Relaxed structures: BiNiO3

Biaxial strain was applied to BiNiO3 in the (0001) plane. Positive strain is tensile. Indices refer to the conventional cell of the ordered crystal (R3c). The atoms and the rest of the lattice relaxed, so that the only stress is the imposed one.

BiNiO3 (R3c), -0.8% biaxial strain in the (0001) plane, relaxed in PBEsol (VASP):
{"group": "R3c", "cell": {"a": 5.38, "c": 13.19}, "sites": [["Bi", "6a", 0, 0, 0.0131], ["Ni", "6a", 0, 0, 0.283], ["O", "18b", 0.0155, 0.445, 0.0423]]}

BiNiO3 (R3c), +0.8% biaxial strain in the (0001) plane, relaxed in PBEsol (VASP):
{"group": "R3c", "cell": {"a": 5.467, "c": 12.961}, "sites": [["Bi", "6a", 0, 0, 0.4859], ["Ni", "6a", 0, 0, 0.2177], ["O", "18b", 0.1085, 0.35, 0.2911]]}

BiNiO3 (R3c), +1.6% biaxial strain in the (0001) plane, relaxed in PBEsol (VASP):
{"group": "R3c", "cell": {"a": 5.511, "c": 12.849}, "sites": [["Bi", "6a", 0, 0, 0.4853], ["Ni", "6a", 0, 0, 0.218], ["O", "18b", 0.1069, 0.3504, 0.2912]]}

BiNiO3 (R3c), +1.6% biaxial strain in the (0001) plane, other dimensions held, relaxed in PBEsol (VASP):
{"group": "R3c", "cell": {"a": 5.511, "c": 13.073}, "sites": [["Bi", "6a", 0, 0, 0.4881], ["Ni", "6a", 0, 0, 0.2175], ["O", "18b", 0.1083, 0.3507, 0.2905]]}
